Relaxed structures: MoN

The outermost plane of Mo on both faces of a (11-20) film of MoN was replaced by Ti, V or Nb. The film has 10 atoms in its cell. They relaxed, at the in-plane lattice that an earlier step gave it.

A (11-20) film of MoN, about 7 Å thick, relaxed in PBE (VASP):
10
Lattice="2.8518 0 0 0 4.9768 0 0 0 18.7467" pbc="T T F"
N 0 4.111 6.567
Mo 1.426 2.615 6.663
N 0 1.618 7.923
Mo 1.426 4.95 7.894
Mo 1.426 2.45 9.373
N 0 4.141 9.373
N 0 1.618 10.824
Mo 1.426 4.95 10.853
Mo 1.426 2.615 12.084
N 0 4.111 12.18

A (11-20) film of MoN, about 7 Å thick, with Ti for the outermost Mo, spin-polarized, relaxed in PBE (VASP):
10
Lattice="2.8518 0 0 0 4.9768 0 0 0 18.6134" pbc="T T F"
Ti 1.426 2.637 6.573
N 0 4.061 6.584
N 0 1.64 7.82
Mo 1.426 4.963 7.861
Mo 1.426 2.459 9.307
N 0 4.119 9.307
N 0 1.64 10.793
Mo 1.426 4.963 10.752
Ti 1.426 2.637 12.041
N 0 4.061 12.029

A (11-20) film of MoN, about 7 Å thick, with V for the outermost Mo, spin-polarized, relaxed in PBE (VASP):
10
Lattice="2.8518 0 0 0 4.9768 0 0 0 18.6134" pbc="T T F"
N 0 4.033 6.572
V 1.426 2.652 6.669
N 0 1.641 7.829
Mo 1.426 4.962 7.844
Mo 1.426 2.46 9.307
N 0 4.143 9.307
N 0 1.641 10.784
Mo 1.426 4.962 10.769
V 1.426 2.652 11.944
N 0 4.033 12.041

A (11-20) film of MoN, about 7 Å thick, with Nb for the outermost Mo, relaxed in PBE (VASP):
10
Lattice="2.8518 0 0 0 4.9768 0 0 0 18.6134" pbc="T T F"
Nb 1.426 2.588 6.482
N 0 4.093 6.541
N 0 1.635 7.851
Mo 1.426 4.972 7.857
Mo 1.426 2.475 9.307
N 0 4.127 9.307
N 0 1.635 10.763
Mo 1.426 4.972 10.757
Nb 1.426 2.588 12.132
N 0 4.093 12.072
